Triclinic HfZrSi4 from first principles

This crystal was built from HfSi2 (Cmcm) by replacing 50% of the Hf by Zr in an ordered pattern.

Method
The geometry is from r2SCAN (our DFT code, 500 eV cutoff) under symmetry constraints. Values from PBEsol (our DFT code) and the machine-learned potential PET-OMAD-S follow a separate relaxation.

Computing times, on virtual CPUs of a shared AMD EPYC server
Method | k-points | One run
r2SCAN (our DFT code) | 6×6×4 | 2.1 min on 1 CPU
r2SCAN (VASP) | 6×6×4 | not given
PBEsol (our DFT code) | 6×6×4 | 73 s on 1 CPU
rSCAN (VASP) | 6×6×4 | not given
HSE06 (our DFT code) | 6×6×4 | 2.3 min on 4 CPUs
PET-OMAD-S | n/a | under 1 s on 1 CPU
One run is the wall time to compute the 12-atom cell from scratch, at fixed geometry with those k-points, plus any analysis of its bands, orbitals and charges, which differs between methods.

The density of states is a broadened average over interpolated bands, and can be 20% or more from the value at the Fermi level itself.

Structure
The crystal is triclinic (P-1). Its primitive cell in extended XYZ format, in Å:
12
Lattice="-3.6721 -0.0002 3.6555 3.6718 0.0001 3.6552 1.8362 7.3617 -0.0002" pbc="T T T"
Si 3.669 6.59 4.568
Si 0.002 6.591 4.57
Si 1.839 0.772 2.742
Si -1.838 0.77 2.741
Si -1.833 3.678 4.564
Si 1.827 3.676 4.574
Si -0.003 3.684 2.746
Si 0.009 3.685 6.392
Zr 0.001 1.558 0.913
Zr 1.835 5.804 2.742
Hf 0.001 1.56 4.57
Hf 1.835 5.802 6.396

Stability
At 0 K, PBEsol finds no imaginary vibration at the zone centre.

Properties
Property | Method and value
Formation energy (eV/atom) | r2SCAN gives −0.613, PBEsol gives −0.714, PET-OMAD-S gives −0.714
Volume per atom (Å³) | r2SCAN gives 16.47, PBEsol gives 16.09, PET-OMAD-S gives 16.10
Bulk modulus (GPa) | r2SCAN gives 132, PBEsol gives 137, PET-OMAD-S gives 130
Density of states within 0.4 eV of E_F (states/eV per atom) | r2SCAN gives 0.27, PBEsol gives 0.28
Shear modulus (GPa) | r2SCAN gives 99, PBEsol gives 102, PET-OMAD-S gives 93

It has no band gap in r2SCAN, and the states at the Fermi level are mainly Si p, Zr d and Hf d. It has none in HSE06 either. VdW-DF2 in the program VASP disagrees on the formation energy, giving −0.286 eV/atom.